Relaxed structures: Sn2Ge2H

The hydrogen that caps both faces of a (0001) film of SnGe was replaced by F, Cl or Br. The film has 10 atoms in its cell. They relaxed, at the in-plane lattice that an earlier step gave it.

A sheet of Sn2Ge2H, relaxed in PBE (GPAW):
10
Lattice="4.3728 0 0 -2.1864 3.787 0 0 0 28.0478" pbc="T T F"
H 0 2.525 6.567
Sn 0 2.525 8.307
Ge 2.186 1.262 9.166
Ge 2.186 1.262 11.677
Sn 0 2.525 12.587
Sn 0 2.525 15.461
Ge 2.186 1.262 16.371
Ge 2.186 1.262 18.881
Sn 0 2.525 19.741
H 0 2.525 21.481

A sheet of Sn2Ge2H, with F for the outermost H, relaxed in PBE (GPAW):
10
Lattice="4.3728 0 0 -2.1864 3.787 0 0 0 28.1944" pbc="T T F"
F 0 2.525 6.466
Sn 0 2.525 8.403
Ge 2.186 1.262 9.215
Ge 2.186 1.262 11.737
Sn 0 2.525 12.658
Sn 0 2.525 15.536
Ge 2.186 1.262 16.458
Ge 2.186 1.262 18.979
Sn 0 2.525 19.791
F 0 2.525 21.728

A sheet of Sn2Ge2H, with Cl for the outermost H, relaxed in PBE (GPAW):
10
Lattice="4.3728 0 0 -2.1864 3.787 0 0 0 29.0944" pbc="T T F"
Cl 0 2.525 6.468
Sn 0 2.525 8.818
Ge 2.186 1.262 9.668
Ge 2.186 1.262 12.188
Sn 0 2.525 13.108
Sn 0 2.525 15.986
Ge 2.186 1.262 16.906
Ge 2.186 1.262 19.427
Sn 0 2.525 20.276
Cl 0 2.525 22.627

A sheet of Sn2Ge2H, with Br for the outermost H, relaxed in PBE (GPAW):
10
Lattice="4.3728 0 0 -2.1864 3.787 0 0 0 29.4544" pbc="T T F"
Br 0 2.525 6.484
Sn 0 2.525 8.989
Ge 2.186 1.262 9.847
Ge 2.186 1.262 12.369
Sn 0 2.525 13.288
Sn 0 2.525 16.167
Ge 2.186 1.262 17.086
Ge 2.186 1.262 19.607
Sn 0 2.525 20.466
Br 0 2.525 22.97
